Relaxed structures: TaWMoSi6

One point defect at a time was put into TaWMoSi6: Ta-on-Si antisite (next to 3 Mo, 5 Si and 2 Ta); W-on-Si antisite (next to 2 Mo, 5 Si and 3 Ta); H interstitial. The perfect cell has 27 atoms. Its lattice was held, and the atoms relaxed.

TaWMoSi6 (Cm), relaxed in r2SCAN (VASP):
{"group": "Cm", "cell": {"a": 8.556, "b": 3.217, "c": 9.722, "beta": 112.18}, "sites": [["Mo", "2a", 0.0008, 0, 0.3367], ["Si", "2a", 0.1655, 0.5, 0.8845], ["Si", "2a", 0.1658, 0.5, 0.2258], ["Si", "2a", 0.1659, 0.5, 0.5546], ["Si", "2a", 0.334, 0, 0.7742], ["Si", "2a", 0.3344, 0, 0.1164], ["Si", "2a", 0.3344, 0, 0.4443], ["Ta", "2a", 0.4998, 0.5, 0.9998], ["W", "2a", 0.4995, 0.5, 0.6637]]}

A neutral Ta-on-Si antisite (next to 3 Mo, 5 Si and 2 Ta) in TaWMoSi6 (Cm), 27-atom cell, relaxed in r2SCAN (VASP):
27
Lattice="4.278 -4.8251 0.0129 -4.278 -4.8251 -0.0129 3.698 0 -8.9913" pbc="T T T"
Ta 7.954 -4.825 -8.972
Ta 3.718 -6.453 -8.944
Ta 3.718 -3.197 -8.944
Si 1.856 -8.05 -7.954
Si 1.853 -4.825 -7.979
Si 1.856 -1.6 -7.954
Si 0.006 -3.219 -6.963
Si 4.291 -4.825 -6.945
Si 4.284 -1.606 -6.95
W 2.454 -6.427 -5.967
W -1.812 -4.825 -5.987
W 2.454 -3.223 -5.967
Si 4.904 -6.421 -4.99
Si 0.625 -4.825 -4.969
Si 4.904 -3.229 -4.99
Si 3.048 -8.001 -4.064
Si 3.048 -1.649 -4.064
Si 3.074 -4.825 -4.001
Mo 1.282 -6.455 -3.034
Mo 5.469 -4.825 -3.027
Mo 1.282 -3.195 -3.034
Ta -0.587 -4.825 -2.089
Si -0.59 -8.022 -2.03
Si -0.59 -1.628 -2.03
Si 1.826 -8.034 -0.993
Si 1.87 -4.825 -1.009
Si 1.826 -1.616 -0.993

A neutral Ta-on-Si antisite (next to 3 Mo, 5 Si and 2 Ta) in TaWMoSi6 (Cm), 27-atom cell, relaxed in PBEsol (VASP):
27
Lattice="4.2796 -4.8075 0.019 -4.2796 -4.8075 -0.019 3.6865 0 -8.9626" pbc="T T T"
Ta 3.706 -6.429 -8.918
Ta 7.943 -4.808 -8.939
Ta 3.706 -3.186 -8.918
Si 1.839 -4.808 -7.957
Si 1.843 -8.02 -7.934
Si 1.843 -1.595 -7.934
Si -0.002 -6.408 -6.946
Si 4.283 -4.808 -6.923
Si -0.002 -3.207 -6.946
W -1.822 -4.808 -5.974
W 2.446 -6.403 -5.948
W 2.446 -3.212 -5.948
Si 4.898 -6.398 -4.968
Si 0.617 -4.808 -4.954
Si 4.898 -3.217 -4.968
Si 3.044 -7.975 -4.042
Si 3.07 -4.808 -3.983
Si 3.044 -1.64 -4.042
Mo 1.278 -6.433 -3.024
Mo 5.471 -4.808 -3.008
Mo 1.278 -3.182 -3.024
Ta -0.583 -4.808 -2.084
Si -0.595 -7.994 -2.025
Si -0.595 -1.621 -2.025
Si 1.828 -8.009 -0.991
Si 1.867 -4.808 -1.005
Si 1.828 -1.606 -0.991

A neutral W-on-Si antisite (next to 2 Mo, 5 Si and 3 Ta) in TaWMoSi6 (Cm), 27-atom cell, relaxed in r2SCAN (VASP):
27
Lattice="4.278 -4.8251 0.0129 -4.278 -4.8251 -0.0129 3.698 0 -8.9913" pbc="T T T"
Ta 3.69 -6.435 -8.982
Ta 7.971 -4.825 -8.969
Ta 3.69 -3.215 -8.982
Si 1.852 -8.054 -7.913
Si 1.859 -4.825 -7.944
Si 1.852 -1.596 -7.913
Si 0.011 -6.436 -6.96
Si 0.011 -3.214 -6.96
Si 4.291 -4.825 -6.95
W 2.461 -6.43 -5.956
W -1.814 -4.825 -5.96
W 2.461 -3.22 -5.956
Si 4.909 -6.425 -4.987
Si 0.628 -4.825 -5.01
Si 4.909 -3.225 -4.987
Si 3.062 -8.04 -4.009
Si 3.07 -4.825 -3.983
Si 3.062 -1.61 -4.009
Mo 1.221 -6.449 -3.057
Mo 1.221 -3.201 -3.057
Mo -3.02 -4.825 -3.046
Si -0.563 -8.038 -2.057
Si -0.61 -4.825 -2.064
Si -0.563 -1.612 -2.057
Si 1.847 -8.024 -1.039
W 1.837 -4.825 -1.038
Si 1.847 -1.626 -1.039

A neutral W-on-Si antisite (next to 2 Mo, 5 Si and 3 Ta) in TaWMoSi6 (Cm), 27-atom cell, relaxed in PBEsol (VASP):
27
Lattice="4.2796 -4.8075 0.019 -4.2796 -4.8075 -0.019 3.6865 0 -8.9626" pbc="T T T"
Ta 3.679 -6.412 -8.954
Ta 3.679 -3.203 -8.954
Ta 7.959 -4.808 -8.938
Si 1.84 -8.025 -7.898
Si 1.845 -4.808 -7.925
Si 1.84 -1.59 -7.898
Si 0.002 -6.411 -6.944
Si 4.283 -4.808 -6.926
Si 0.002 -3.204 -6.944
W 2.453 -6.407 -5.938
W -1.823 -4.808 -5.948
W 2.453 -3.208 -5.938
Si 4.902 -6.404 -4.965
Si 0.62 -4.808 -4.993
Si 4.902 -3.211 -4.965
Si 3.059 -8.011 -3.99
Si 3.068 -4.808 -3.968
Si 3.059 -1.604 -3.99
Mo 1.219 -6.424 -3.046
Mo -3.026 -4.808 -3.042
Mo 1.219 -3.191 -3.046
Si -0.611 -4.808 -2.056
Si -0.569 -8.01 -2.049
Si -0.569 -1.605 -2.049
Si 1.85 -7.998 -1.031
W 1.832 -4.808 -1.034
Si 1.85 -1.617 -1.031

A neutral H interstitial in TaWMoSi6 (Cm), 27-atom cell, relaxed in r2SCAN (VASP):
28
Lattice="4.278 -4.8251 0.0129 -4.278 -4.8251 -0.0129 3.698 0 -8.9913" pbc="T T T"
Ta 3.728 -6.428 -8.981
Ta -0.55 -4.831 -8.993
Ta 3.721 -3.217 -8.983
H 4.642 -8.042 -8.599
Si 1.869 -8.042 -7.96
Si 1.9 -4.855 -7.945
Si 1.9 -1.579 -7.945
Si 0.033 -6.439 -6.961
Si 4.311 -4.82 -6.948
Si 0.015 -3.217 -6.839
W 2.489 -6.434 -5.953
W -1.789 -4.824 -5.966
W 2.479 -3.217 -5.954
Si 0.656 -8.042 -4.978
Si 0.663 -4.842 -4.962
Si 0.663 -1.591 -4.962
Si -1.191 -6.437 -3.999
Si 3.086 -4.821 -3.986
Si -1.186 -3.217 -3.993
Mo 1.266 -6.435 -3.018
Mo -3.012 -4.824 -3.031
Mo 1.265 -3.217 -3.018
Si -0.57 -8.042 -2.028
Si -0.542 -4.843 -2.026
Si -0.542 -1.591 -2.026
Si -2.332 -3.217 -1.143
Si -2.404 -6.437 -1.034
Si 1.874 -4.821 -1.021

A neutral H interstitial in TaWMoSi6 (Cm), 27-atom cell, relaxed in PBEsol (VASP):
28
Lattice="4.2796 -4.8075 0.019 -4.2796 -4.8075 -0.019 3.6865 0 -8.9626" pbc="T T T"
Ta 3.716 -6.404 -8.952
Ta -0.564 -4.813 -8.971
Ta 3.709 -3.205 -8.956
H 4.641 -8.013 -8.571
Si 1.858 -8.013 -7.939
Si 1.885 -4.833 -7.926
Si 1.885 -1.577 -7.926
Si 0.024 -6.415 -6.944
Si 4.303 -4.803 -6.925
Si 0.005 -3.205 -6.819
W -1.799 -4.808 -5.952
W 2.481 -6.41 -5.933
W 2.471 -3.205 -5.935
Si 0.648 -8.013 -4.963
Si 0.654 -4.825 -4.946
Si 0.654 -1.585 -4.946
Si -1.197 -6.414 -3.988
Si 3.082 -4.803 -3.969
Si -1.191 -3.205 -3.982
Mo 1.261 -6.411 -3.008
Mo -3.018 -4.806 -3.027
Mo 1.261 -3.205 -3.008
Si -0.573 -8.013 -2.022
Si -0.545 -4.827 -2.022
Si -0.545 -1.583 -2.022
Si -2.331 -3.205 -1.147
Si -2.405 -6.414 -1.034
Si 1.874 -4.804 -1.015
